Computed properties of AgPt3Cu2Al10 (Amm2)

AgPt3Cu2Al10 was modelled from Ag2CuAl5 (Cmmm; itself made from Al by substitution) by replacing 75% of the Ag by Pt in an ordered pattern.

VASP relaxed the cell in r2SCAN, with PBE PAW potentials (Al, Cu, Ag, Pt), a 500 eV cutoff, Gaussian smearing of 0.1 eV. A copy was also relaxed with the machine-learned potential MACE-MPA-0.

Computing times, on virtual CPUs of a shared Intel Xeon server
Method | k-points | One run
r2SCAN (VASP) | 6×6×6 | not given
r2SCAN (GPAW) | 6×6×6 | 7 min on 8 CPUs
MACE-MPA-0 | n/a | under 1 s on 1 CPU
One run is the wall time to compute the 16-atom cell from scratch, at fixed geometry with those k-points, plus any analysis of its bands, orbitals and charges, which differs between methods.

The density of states is a broadened average over interpolated bands, and can be 20% or more from the value at the Fermi level itself.

data_AgPt3Cu2Al10
_symmetry_space_group_name_H-M 'Amm2'
_symmetry_Int_Tables_number 38
_cell_length_a 5.597
_cell_length_b 5.579
_cell_length_c 15.222
_cell_angle_alpha 90
_cell_angle_beta 90
_cell_angle_gamma 90
loop_
_atom_site_label
_atom_site_fract_x
_atom_site_fract_y
_atom_site_fract_z
Al1 0.2497 0.252 0.1266
Al2 0 0 0.5004
Al3 0.5 0 0.4979
Al4 0.2497 0.2557 0.3744
Cu1 0 0 0.9986
Cu2 0.5 0 0.0032
Pt1 0 0 0.7668
Pt2 0.5 0 0.7393
Pt3 0 0 0.2326
Ag1 0.5 0 0.2571

Property | Method and value
Formation energy (eV/atom) | r2SCAN gives −0.365, MACE-MPA-0 gives −0.357
Volume per atom (Å³) | r2SCAN gives 14.86, MACE-MPA-0 gives 15.10
Bulk modulus (GPa) | MACE-MPA-0 gives 112
Density of states within 0.4 eV of E_F (states/eV per atom) | r2SCAN gives 0.32

It has no band gap in r2SCAN.

At 0 K, MACE-MPA-0 finds no imaginary vibration in a supercell of 64 atoms.